Relaxed structures: HfGeO4

In HfGeO4, a fraction x of the Ge atoms was replaced by Sn. Every composition used one cell of 12 atoms with 2 of these sites, and the atoms and the lattice relaxed.

HfGeO4 (I41/amd), relaxed in HSE06 (VASP):
{"group": "I4_1/amd", "origin": 2, "cell": {"a": 6.645, "c": 6.233}, "sites": [["Ge", "4a", 0, 0.25, 0.875], ["Hf", "4b", 0, 0.25, 0.375], ["O", "16h", 0, 0.0624, 0.681]]}

Hf2SnGeO8 (I-4m2), relaxed in HSE06 (VASP):
{"group": "I-4m2", "cell": {"a": 6.7, "c": 6.507}, "sites": [["Ge", "2d", 0, 0.5, 0.75], ["Hf", "2a", 0, 0, 0], ["Hf", "2c", 0, 0.5, 0.25], ["O", "8i", 0, 0.1936, 0.284], ["O", "8i", 0, 0.314, 0.9388], ["Sn", "2b", 0, 0, 0.5]]}

HfSnO4 (I41/amd), relaxed in HSE06 (VASP):
{"group": "I4_1/amd", "origin": 2, "cell": {"a": 6.733, "c": 6.795}, "sites": [["Hf", "4b", 0, 0.25, 0.375], ["O", "16h", 0, 0.0578, 0.6651], ["Sn", "4a", 0, 0.25, 0.875]]}

HfSnO4 (I41/amd), relaxed in PBEsol (Quantum ESPRESSO):
{"group": "I4_1/amd", "origin": 2, "cell": {"a": 6.755, "c": 6.801}, "sites": [["Hf", "4b", 0, 0.25, 0.375], ["O", "16h", 0, 0.0593, 0.6615], ["Sn", "4a", 0, 0.25, 0.875]]}
